Relaxed structures: Li

The crystal structure of Li was changed from bcc to R-3m, fcc or I-43d. The composition was held, and the atoms and the lattice relaxed within each structure's symmetry.

Li (Im-3m), started as bcc, relaxed in LDA (SIESTA):
{"group": "Im-3m", "cell": {"a": 3.332}, "sites": [["Li", "2a", 0, 0, 0]]}

Li (R-3m), relaxed in PBE (Quantum ESPRESSO):
{"group": "R-3m", "cell": {"a": 3.047, "c": 22.666}, "sites": [["Li", "3a", 0, 0, 0], ["Li", "6c", 0, 0, 0.2223]]}

Li (R-3m), relaxed in r2SCAN (VASP):
{"group": "R-3m", "cell": {"a": 3.08, "c": 22.703}, "sites": [["Li", "3a", 0, 0, 0], ["Li", "6c", 0, 0, 0.2222]]}

Li (R-3m), relaxed in LDA (SIESTA):
{"group": "R-3m", "cell": {"a": 2.963, "c": 21.929}, "sites": [["Li", "3a", 0, 0, 0], ["Li", "6c", 0, 0, 0.2223]]}

Li (Fm-3m), relaxed in r2SCAN (VASP):
{"group": "Fm-3m", "cell": {"a": 4.315}, "sites": [["Li", "4a", 0, 0, 0]]}

Li (Fm-3m), relaxed in LDA (SIESTA):
{"group": "Fm-3m", "cell": {"a": 4.192}, "sites": [["Li", "4a", 0, 0, 0]]}
